Crystal record: W2Zr2S5Se3 (P3m1)

This crystal was built from W2Mo2S5Se3 (P3m1; itself made from MoS2 by substitution) by replacing Mo by Zr.

Method
We optimised the atoms and lattice with plane-wave PBE+D3(BJ) in GPAW, keeping the symmetry. We then ran r2SCAN+rVV10 (VASP) on the result.

Computing times, on virtual CPUs of a shared server
Method | k-points | One run
PBE+D3(BJ) (GPAW) | 12×12×1 | 94 s on 8 CPUs
r2SCAN+rVV10 (VASP) | 12×12×1 | not given
One run is the wall time to compute the 12-atom cell from scratch, at fixed geometry with those k-points, plus any analysis of its bands, orbitals and charges, which differs between methods.

The density of states is a broadened average over interpolated bands, and can be 20% or more from the value at the Fermi level itself. The formation energy's elemental references include the S8 molecule.

Structure
The crystal is trigonal (P3m1). Its primitive cell in extended XYZ format, in Å:
12
Lattice="1.6919 2.9304 0 -3.3837 0 0 0 0 24.5273" pbc="T T T"
S 0 1.954 4.678
S 0 0 10.733
S 0 1.954 1.45
S 0 0 19.87
S 0 0 23.097
Se 0 0 7.593
Se 0 1.954 16.958
Se 0 1.954 13.67
Zr 0 0 3.052
Zr 0 1.954 21.492
W 0 1.954 9.258
W 0 0 15.311

Properties
Method | Formation energy (eV/atom) | Volume per atom (Å³) | Density of states within 0.4 eV of E_F (states/eV per atom)
PBE+D3(BJ) | −1.035 | 20.27 | 0.26
r2SCAN+rVV10 | n/a | n/a | 0.20

It has no band gap in PBE+D3(BJ), and the states at the Fermi level are mainly Zr d and W d.